Relaxed structures: Cd2Hg3STe4

In Cd2Hg3STe4, a fraction x of the Cd atoms was replaced by Zn. Every composition used one cell of 20 atoms with 4 of these sites, and the atoms and the lattice relaxed.

Cd2Hg3STe4 (Cm), relaxed in r2SCAN (VASP):
{"group": "Cm", "cell": {"a": 7.88, "b": 4.562, "c": 18.741, "beta": 97.93}, "sites": [["Cd", "2a", 0.1949, 0, 0.5851], ["Cd", "2a", 0.305, 0.5, 0.4152], ["Hg", "2a", 0.0974, 0.5, 0.792], ["Hg", "2a", 0.4024, 0, 0.2071], ["Hg", "2a", 0.4999, 0.5, 0.9996], ["S", "2a", 0.1492, 0, 0.4477], ["Te", "2a", 0.0465, 0.5, 0.6394], ["Te", "2a", 0.254, 0.5, 0.2619], ["Te", "2a", 0.3516, 0, 0.0548], ["Te", "2a", 0.4491, 0.5, 0.8472]]}

Cd2Hg3STe4 (Cm), relaxed in PBEsol (VASP):
{"group": "Cm", "cell": {"a": 7.802, "b": 4.523, "c": 18.574, "beta": 97.86}, "sites": [["Cd", "2a", 0.1947, 0, 0.5847], ["Cd", "2a", 0.3053, 0.5, 0.4156], ["Hg", "2a", 0.0973, 0.5, 0.7917], ["Hg", "2a", 0.4024, 0, 0.2073], ["Hg", "2a", 0.4999, 0.5, 0.9996], ["S", "2a", 0.1491, 0, 0.4472], ["Te", "2a", 0.0464, 0.5, 0.6394], ["Te", "2a", 0.254, 0.5, 0.2621], ["Te", "2a", 0.3517, 0, 0.055], ["Te", "2a", 0.4491, 0.5, 0.8473]]}

ZnCd3Hg6S2Te8 (Cm), relaxed in PBEsol (VASP):
{"group": "Cm", "cell": {"a": 36.622, "b": 4.486, "c": 7.763, "beta": 94.11}, "sites": [["Cd", "2a", 0.2063, 0, 0.4044], ["Cd", "2a", 0.2898, 0, 0.0956], ["Cd", "2a", 0.2906, 0.5, 0.5975], ["Hg", "2a", 0.0023, 0.5, 0.4989], ["Hg", "2a", 0.1055, 0.5, 0.1981], ["Hg", "2a", 0.1073, 0, 0.7059], ["Hg", "2a", 0.3952, 0.5, 0.299], ["Hg", "2a", 0.3965, 0, 0.7983], ["Hg", "2a", 0.4998, 0.5, 0.002], ["S", "2a", 0.2717, 0.5, 0.9234], ["S", "2a", 0.2756, 0, 0.4253], ["Te", "2a", 0.0764, 0, 0.0244], ["Te", "2a", 0.0788, 0.5, 0.5263], ["Te", "2a", 0.1821, 0.5, 0.212], ["Te", "2a", 0.184, 0, 0.7437], ["Te", "2a", 0.3672, 0, 0.1204], ["Te", "2a", 0.3677, 0.5, 0.6241], ["Te", "2a", 0.4721, 0.5, 0.3263], ["Te", "2a", 0.4727, 0, 0.8216], ["Zn", "2a", 0.2083, 0.5, 0.9028]]}

ZnCdHg3STe4 (Cm), unstable to distortion according to a learned potential, relaxed in r2SCAN (VASP):
{"group": "Cm", "cell": {"a": 36.746, "b": 4.483, "c": 7.787, "beta": 93.88}, "sites": [["Cd", "2a", 0.2088, 0, 0.4072], ["Cd", "2a", 0.29, 0, 0.0928], ["Hg", "2a", 0.0035, 0.5, 0.498], ["Hg", "2a", 0.1061, 0, 0.7105], ["Hg", "2a", 0.1081, 0.5, 0.1941], ["Hg", "2a", 0.3937, 0.5, 0.3064], ["Hg", "2a", 0.3953, 0, 0.795], ["Hg", "2a", 0.4979, 0.5, 0.0054], ["S", "2a", 0.2724, 0.5, 0.9039], ["S", "2a", 0.2782, 0, 0.4432], ["Te", "2a", 0.0754, 0, 0.0286], ["Te", "2a", 0.0795, 0.5, 0.5228], ["Te", "2a", 0.1832, 0, 0.7406], ["Te", "2a", 0.1846, 0.5, 0.2091], ["Te", "2a", 0.3637, 0.5, 0.6264], ["Te", "2a", 0.367, 0, 0.1215], ["Te", "2a", 0.4708, 0.5, 0.3311], ["Te", "2a", 0.4716, 0, 0.819], ["Zn", "2a", 0.2089, 0.5, 0.8932], ["Zn", "2a", 0.2914, 0.5, 0.6012]]}

ZnCdHg3STe4 (Cm), unstable to distortion according to a learned potential, relaxed in PBEsol (VASP):
{"group": "Cm", "cell": {"a": 36.439, "b": 4.447, "c": 7.718, "beta": 93.94}, "sites": [["Cd", "2a", 0.2089, 0, 0.4074], ["Cd", "2a", 0.2899, 0, 0.0959], ["Hg", "2a", 0.0029, 0.5, 0.4981], ["Hg", "2a", 0.1065, 0, 0.7079], ["Hg", "2a", 0.1078, 0.5, 0.195], ["Hg", "2a", 0.394, 0.5, 0.3049], ["Hg", "2a", 0.3948, 0, 0.7938], ["Hg", "2a", 0.4985, 0.5, 0.0026], ["S", "2a", 0.2729, 0.5, 0.9073], ["S", "2a", 0.2784, 0, 0.4447], ["Te", "2a", 0.0757, 0, 0.0267], ["Te", "2a", 0.0792, 0.5, 0.5225], ["Te", "2a", 0.1834, 0, 0.7415], ["Te", "2a", 0.1844, 0.5, 0.2103], ["Te", "2a", 0.3635, 0.5, 0.6246], ["Te", "2a", 0.367, 0, 0.1212], ["Te", "2a", 0.471, 0.5, 0.3286], ["Te", "2a", 0.4713, 0, 0.8185], ["Zn", "2a", 0.2092, 0.5, 0.8954], ["Zn", "2a", 0.2909, 0.5, 0.6032]]}

Zn3CdHg6S2Te8 (Cm), unstable to distortion according to a learned potential, relaxed in PBEsol (VASP):
{"group": "Cm", "cell": {"a": 36.29, "b": 4.423, "c": 7.639, "beta": 94.14}, "sites": [["Cd", "2a", 0.2886, 0, 0.0964], ["Hg", "2a", 0.0008, 0, 0.0009], ["Hg", "2a", 0.0024, 0.5, 0.5002], ["Hg", "2a", 0.1079, 0, 0.705], ["Hg", "2a", 0.1107, 0.5, 0.2004], ["Hg", "2a", 0.3937, 0, 0.7927], ["Hg", "2a", 0.3944, 0.5, 0.3033], ["S", "2a", 0.2723, 0.5, 0.9073], ["S", "2a", 0.2738, 0, 0.4419], ["Te", "2a", 0.0779, 0, 0.0287], ["Te", "2a", 0.0788, 0.5, 0.5228], ["Te", "2a", 0.1848, 0, 0.7275], ["Te", "2a", 0.1876, 0.5, 0.228], ["Te", "2a", 0.3618, 0.5, 0.6207], ["Te", "2a", 0.3658, 0, 0.1216], ["Te", "2a", 0.4706, 0, 0.8211], ["Te", "2a", 0.4711, 0.5, 0.326], ["Zn", "2a", 0.2083, 0.5, 0.897], ["Zn", "2a", 0.2099, 0, 0.4071], ["Zn", "2a", 0.2888, 0.5, 0.6014]]}

Zn2Hg3STe4 (Cm), relaxed in r2SCAN (VASP):
{"group": "Cm", "cell": {"a": 7.63, "b": 4.434, "c": 18.378, "beta": 97.76}, "sites": [["Hg", "2a", 0.0921, 0.5, 0.7797], ["Hg", "2a", 0.4044, 0, 0.2142], ["Hg", "2a", 0.4993, 0.5, 0.9971], ["S", "2a", 0.1505, 0, 0.4514], ["Te", "2a", 0.0406, 0.5, 0.626], ["Te", "2a", 0.259, 0.5, 0.2768], ["Te", "2a", 0.3542, 0, 0.0609], ["Te", "2a", 0.4474, 0.5, 0.8438], ["Zn", "2a", 0.1912, 0, 0.579], ["Zn", "2a", 0.3111, 0.5, 0.421]]}

Zn2Hg3STe4 (Cm), relaxed in PBEsol (VASP):
{"group": "Cm", "cell": {"a": 7.577, "b": 4.4, "c": 18.205, "beta": 97.77}, "sites": [["Hg", "2a", 0.0931, 0.5, 0.7799], ["Hg", "2a", 0.4045, 0, 0.2143], ["Hg", "2a", 0.4993, 0.5, 0.9973], ["S", "2a", 0.15, 0, 0.4507], ["Te", "2a", 0.0419, 0.5, 0.6261], ["Te", "2a", 0.2587, 0.5, 0.2766], ["Te", "2a", 0.3538, 0, 0.0607], ["Te", "2a", 0.448, 0.5, 0.8437], ["Zn", "2a", 0.1928, 0, 0.5791], ["Zn", "2a", 0.3078, 0.5, 0.4216]]}
